Relaxed structures: In7As3Sb4

The amount of Sn in In7As3Sb4 was varied, by putting it in place of one Sb atom (site 4 of 4) in cells of 42 and 14 atoms. In each cell the atoms and the lattice relaxed.

In7As3Sb4 (R3m), relaxed in r2SCAN+rVV10:
{"group": "R3m", "cell": {"a": 4.482, "c": 76.802}, "sites": [["As", "3a", 0, 0, 0.2529], ["As", "3a", 0, 0, 0.6754], ["As", "3a", 0, 0, 0.9641], ["In", "3a", 0, 0, 0.1428], ["In", "3a", 0, 0, 0.2873], ["In", "3a", 0, 0, 0.4262], ["In", "3a", 0, 0, 0.5761], ["In", "3a", 0, 0, 0.7097], ["In", "3a", 0, 0, 0.8593], ["In", "3a", 0, 0, 0.9986], ["Sb", "3a", 0, 0, 0.1062], ["Sb", "3a", 0, 0, 0.3896], ["Sb", "3a", 0, 0, 0.5392], ["Sb", "3a", 0, 0, 0.8227]]}

In7As3Sb4 (R3m), relaxed in r2SCAN0:
{"group": "R3m", "cell": {"a": 4.466, "c": 76.552}, "sites": [["As", "3a", 0, 0, 0.2527], ["As", "3a", 0, 0, 0.6756], ["As", "3a", 0, 0, 0.9642], ["In", "3a", 0, 0, 0.1428], ["In", "3a", 0, 0, 0.2872], ["In", "3a", 0, 0, 0.4264], ["In", "3a", 0, 0, 0.5757], ["In", "3a", 0, 0, 0.71], ["In", "3a", 0, 0, 0.8592], ["In", "3a", 0, 0, 0.9986], ["Sb", "3a", 0, 0, 0.1062], ["Sb", "3a", 0, 0, 0.3898], ["Sb", "3a", 0, 0, 0.539], ["Sb", "3a", 0, 0, 0.8226]]}

In7As3Sb4 (R3m), relaxed in HSE06:
{"group": "R3m", "cell": {"a": 4.501, "c": 77.158}, "sites": [["As", "3a", 0, 0, 0.2528], ["As", "3a", 0, 0, 0.6756], ["As", "3a", 0, 0, 0.9642], ["In", "3a", 0, 0, 0.1428], ["In", "3a", 0, 0, 0.2872], ["In", "3a", 0, 0, 0.4263], ["In", "3a", 0, 0, 0.5758], ["In", "3a", 0, 0, 0.7099], ["In", "3a", 0, 0, 0.8592], ["In", "3a", 0, 0, 0.9986], ["Sb", "3a", 0, 0, 0.1062], ["Sb", "3a", 0, 0, 0.3897], ["Sb", "3a", 0, 0, 0.539], ["Sb", "3a", 0, 0, 0.8226]]}

Sn substituting for Sb (site 4 of 4) in In7As3Sb4 (R3m), 8.33% Sn, spin-polarized, relaxed in r2SCAN:
42
Lattice="-6.7328 -3.8902 -0.0018 -6.7301 3.8856 -0.0036 2.2331 -1.2893 -25.8923" pbc="T T T"
As -6.748 -3.866 -25.223
As -9.004 -0.002 -25.225
As -4.494 0.002 -25.227
In -8.937 0.016 -22.578
In -4.526 0.02 -22.582
In 0.003 -0.043 -22.575
Sb -4.495 -2.584 -21.533
Sn -6.741 1.3 -21.502
Sb -2.255 1.296 -21.533
In -4.493 -2.59 -18.702
In -6.732 1.294 -18.733
In -2.249 1.298 -18.702
Sb -6.738 -1.289 -17.632
Sb -2.243 -1.297 -17.633
Sb -4.498 2.591 -17.632
In -11.213 -1.292 -14.824
In -6.735 -1.308 -14.822
In -2.256 -1.29 -14.822
Sb -8.972 0.004 -13.754
Sb -4.499 0.005 -13.754
Sb -0.004 -0.006 -13.75
In -8.976 0 -10.93
In -4.492 0.001 -10.929
In -0.003 -0.001 -10.926
Sb -4.493 -2.591 -9.882
Sb -6.735 1.296 -9.878
Sb -2.247 1.298 -9.882
In -8.979 -2.592 -7.029
In -4.493 -2.592 -7.027
In -6.733 1.295 -7.024
As -6.736 -1.297 -6.238
As -2.249 -1.294 -6.243
As -4.49 2.593 -6.238
In -6.736 -1.296 -3.574
In -2.249 -1.294 -3.581
In -4.49 2.593 -3.574
As -8.98 0.003 -2.789
As -4.49 0 -2.784
As -0.007 0.001 -2.785
In -8.982 0.01 -0.128
In -4.481 -0.005 -0.122
In -0.015 -0.001 -0.125

Sn substituting for Sb (site 4 of 4) in In7As3Sb4 (R3m), 8.33% Sn, spin-polarized, relaxed in PBEsol:
42
Lattice="-6.6973 -3.869 -0.0023 -6.6952 3.8655 -0.0045 2.2187 -1.281 -25.7662" pbc="T T T"
As -6.715 -3.843 -25.101
As -8.96 0 -25.103
As -4.472 0.003 -25.104
In -8.894 0.019 -22.468
In -4.504 0.022 -22.469
In -0.001 -0.04 -22.463
Sb -4.474 -2.571 -21.429
Sn -6.708 1.294 -21.395
Sb -2.244 1.292 -21.429
In -4.472 -2.575 -18.615
In -6.7 1.289 -18.639
In -2.239 1.293 -18.615
Sb -6.705 -1.281 -17.547
Sb -2.234 -1.289 -17.548
Sb -4.477 2.58 -17.547
In -11.155 -1.282 -14.754
In -6.702 -1.301 -14.752
In -2.248 -1.281 -14.752
Sb -8.926 0.007 -13.687
Sb -4.478 0.007 -13.686
Sb -0.007 -0.006 -13.683
In -8.931 0.002 -10.88
In -4.471 0.003 -10.879
In -0.005 0 -10.876
Sb -4.471 -2.576 -9.835
Sb -6.701 1.29 -9.829
Sb -2.237 1.292 -9.835
In -8.932 -2.577 -6.998
In -4.469 -2.578 -6.996
In -6.698 1.288 -6.992
As -6.7 -1.29 -6.21
As -2.237 -1.287 -6.215
As -4.466 2.579 -6.21
In -6.7 -1.289 -3.556
In -2.237 -1.287 -3.564
In -4.466 2.579 -3.556
As -8.932 0.003 -2.775
As -4.466 0 -2.77
As -0.007 0 -2.771
In -8.934 0.012 -0.125
In -4.457 -0.005 -0.119
In -0.015 -0.002 -0.12

Sn substituting for Sb (site 4 of 4) in In7As3Sb4 (R3m), 8.33% Sn, spin-polarized, relaxed in r2SCAN+rVV10:
42
Lattice="-6.6975 -3.8698 -0.002 -6.695 3.8654 -0.0041 2.22 -1.2817 -25.7702" pbc="T T T"
As -6.715 -3.843 -25.109
As -8.96 -0.001 -25.111
As -4.472 0.003 -25.114
In -8.89 0.017 -22.476
In -4.504 0.022 -22.48
In 0.002 -0.043 -22.472
Sb -4.472 -2.57 -21.435
Sn -6.707 1.293 -21.401
Sb -2.244 1.29 -21.435
In -4.47 -2.576 -18.62
In -6.697 1.288 -18.646
In -2.237 1.291 -18.62
Sb -6.704 -1.282 -17.549
Sb -2.232 -1.29 -17.55
Sb -4.475 2.578 -17.549
In -11.154 -1.285 -14.756
In -6.701 -1.301 -14.754
In -2.245 -1.282 -14.754
Sb -8.925 0.005 -13.687
Sb -4.476 0.005 -13.686
Sb -0.005 -0.007 -13.683
In -8.93 0.001 -10.878
In -4.469 0.001 -10.877
In -0.004 -0.001 -10.874
Sb -4.47 -2.577 -9.83
Sb -6.7 1.289 -9.825
Sb -2.236 1.291 -9.83
In -8.933 -2.578 -6.992
In -4.47 -2.578 -6.99
In -6.698 1.288 -6.987
As -6.701 -1.289 -6.208
As -2.238 -1.287 -6.213
As -4.467 2.58 -6.208
In -6.701 -1.289 -3.555
In -2.238 -1.287 -3.563
In -4.467 2.579 -3.555
As -8.933 0.003 -2.778
As -4.467 0 -2.772
As -0.008 0.001 -2.774
In -8.936 0.012 -0.128
In -4.458 -0.005 -0.122
In -0.016 -0.001 -0.124

Sn substituting for Sb (site 4 of 4) in In7As3Sb4 (R3m), 8.33% Sn, spin-polarized, relaxed in HSE06:
42
Lattice="-6.7311 -3.885 -0.0004 -6.7321 3.8868 -0.0008 2.2418 -1.2943 -25.8536" pbc="T T T"
As -6.734 -3.87 -25.183
As -8.99 -0.004 -25.183
As -4.479 -0.004 -25.181
In -8.941 0.024 -22.54
In -4.525 0.022 -22.538
In -0.003 -0.041 -22.539
Sb -8.976 -2.588 -21.47
Sb -4.489 -2.59 -21.469
Sn -6.732 1.296 -21.427
In -6.732 1.296 -18.656
In -4.489 -2.589 -18.635
In -2.245 1.296 -18.635
Sb -6.733 -1.289 -17.588
Sb -2.239 -1.298 -17.589
Sb -4.493 2.589 -17.588
In -11.212 -1.289 -14.772
In -6.732 -1.303 -14.772
In -2.252 -1.29 -14.773
Sb -8.971 0.005 -13.735
Sb -4.494 0.004 -13.734
Sb -0.001 -0.006 -13.734
In -8.975 0.003 -10.914
In -4.49 0.002 -10.914
In -0.002 -0.001 -10.913
Sb -4.489 -2.59 -9.887
Sb -6.732 1.296 -9.883
Sb -2.245 1.297 -9.887
In -8.976 -2.588 -7.047
In -4.489 -2.59 -7.047
In -6.732 1.296 -7.044
As -2.245 -1.294 -6.251
As -6.732 -1.295 -6.246
As -4.488 2.592 -6.246
In -6.732 -1.294 -3.587
In -2.245 -1.294 -3.594
In -4.489 2.592 -3.587
As -8.976 0.004 -2.791
As -4.486 0 -2.791
As -0.003 -0.001 -2.79
In -8.976 0.012 -0.134
In -4.48 -0.004 -0.134
In -0.01 -0.005 -0.133

Sn substituting for Sb (site 4 of 4) in In7As3Sb4 (R3m), 25% Sn, relaxed in r2SCAN:
14
Lattice="-4.4678 0.002 -0.0008 -2.2322 -3.8663 0 2.2379 1.2854 26.1258" pbc="T T T"
As -4.466 -2.576 0.634
In -4.468 -2.576 3.266
Sn -2.232 -1.289 4.495
In -2.232 -1.289 7.301
Sb 0.002 -0.001 8.412
In 0.002 -0.001 11.221
Sb -4.464 -2.578 12.294
In -4.464 -2.578 15.114
Sb -2.23 -1.29 16.165
In -2.23 -1.29 19.007
As 0.004 -0.002 19.814
In 0.004 -0.002 22.471
As -4.462 -2.579 23.277
In -4.462 -2.579 25.934

Sn substituting for Sb (site 4 of 4) in In7As3Sb4 (R3m), 25% Sn, relaxed in PBEsol:
14
Lattice="-4.4438 0.001 -0.0004 -2.221 -3.8469 0 2.2239 1.2806 26.0053" pbc="T T T"
As -4.443 -2.564 0.633
In -4.443 -2.564 3.254
Sn -2.221 -1.282 4.479
In -2.221 -1.282 7.269
Sb 0.001 -0.001 8.373
In 0.001 0 11.169
Sb -4.442 -2.565 12.238
In -4.442 -2.564 15.042
Sb -2.22 -1.283 16.091
In -2.22 -1.283 18.918
As 0.002 -0.001 19.719
In 0.002 -0.001 22.367
As -4.441 -2.565 23.169
In -4.441 -2.565 25.816

Sn substituting for Sb (site 4 of 4) in In7As3Sb4 (R3m), 25% Sn, relaxed in r2SCAN+rVV10:
14
Lattice="-4.4432 0.0024 -0.0009 -2.2195 -3.8443 0 2.2265 1.2774 26.015" pbc="T T T"
As -4.441 -2.562 0.628
In -4.442 -2.561 3.249
Sn -2.219 -1.282 4.475
In -2.219 -1.282 7.265
Sb 0.003 -0.001 8.377
In 0.002 -0.001 11.172
Sb -4.439 -2.563 12.245
In -4.439 -2.563 15.049
Sb -2.217 -1.283 16.103
In -2.217 -1.283 18.929
As 0.004 -0.003 19.731
In 0.005 -0.003 22.377
As -4.437 -2.564 23.178
In -4.436 -2.564 25.823
